Crystal record: SnPbHg6Se6Te2 (Pm)

SnPbHg6Se6Te2 was modelled from SnGe3Se3Te (R3m; itself made from GeSe by substitution) by replacing 50% of the Sn by Pb in an ordered pattern, then replacing Ge by Hg.

How was it computed?
The geometry is from PBEsol (VASP, 500 eV cutoff) under symmetry constraints. Single-point runs followed with r2SCAN (VASP) and TASK (VASP).

Computing times, on virtual CPUs of a shared Intel Xeon server
Method | k-points | One run
PBEsol (VASP) | 8×4×2 | 3.1 min on 4 CPUs
r2SCAN (VASP) | 8×4×2 | 7.2 min on 4 CPUs
TASK (VASP) | 8×4×2 | 18 min on 4 CPUs
HSEsol (VASP) | 4×3×1 | 9.4 min on 16 CPUs
HSE06 (VASP) | 4×3×1 | 11 min on 16 CPUs
One run is the wall time to compute the 16-atom cell from scratch, at fixed geometry with those k-points, plus any analysis of its bands, orbitals and charges, which differs between methods.

A machine-learned potential finds that this structure, once disturbed, distorts and gains at least 52 meV per atom. TASK is a meta-GGA for band gaps, whose exchange depends strongly on the kinetic energy density, with LDA correlation. The density of states is a broadened average over interpolated bands, and can be 20% or more from the value at the Fermi level itself.

What does the calculation predict?
Formation energy (eV/atom): PBEsol gives −0.175
Volume per atom (Å³): PBEsol gives 24.94
Density of states within 0.4 eV of E_F (states/eV per atom): PBEsol gives 0.31, r2SCAN gives 0.23, TASK gives 0.20

It has no band gap in PBEsol. The machine-learned potential MACE-MPA-0 has no result, as it relaxes the crystal to another structure.

Where are the atoms?
The crystal is monoclinic, Pm (No. 6), with a = 7.190 Å, b = 4.136 Å, c = 13.625 Å, β = 99.9°. Its sites are Hg 1a (0.010, 0, 0.0230), 1b (0.508, 1/2, 0.0201), 1a (0.752, 0, 0.2541), 1b (0.251, 1/2, 0.2543), 1b (0.993, 1/2, 0.4875), 1a (0.492, 0, 0.4837); Se 1b (0.880, 1/2, 0.1326), 1a (0.382, 0, 0.1327), 1a (0.121, 0, 0.3761), 1b (0.622, 1/2, 0.3741), 1a (0.860, 0, 0.6139), 1b (0.384, 1/2, 0.6097); Pb 1a (0.246, 0, 0.7368); Sn 1b (0.746, 1/2, 0.7391); Te 1b (0.122, 1/2, 0.8828), 1a (0.631, 0, 0.8795).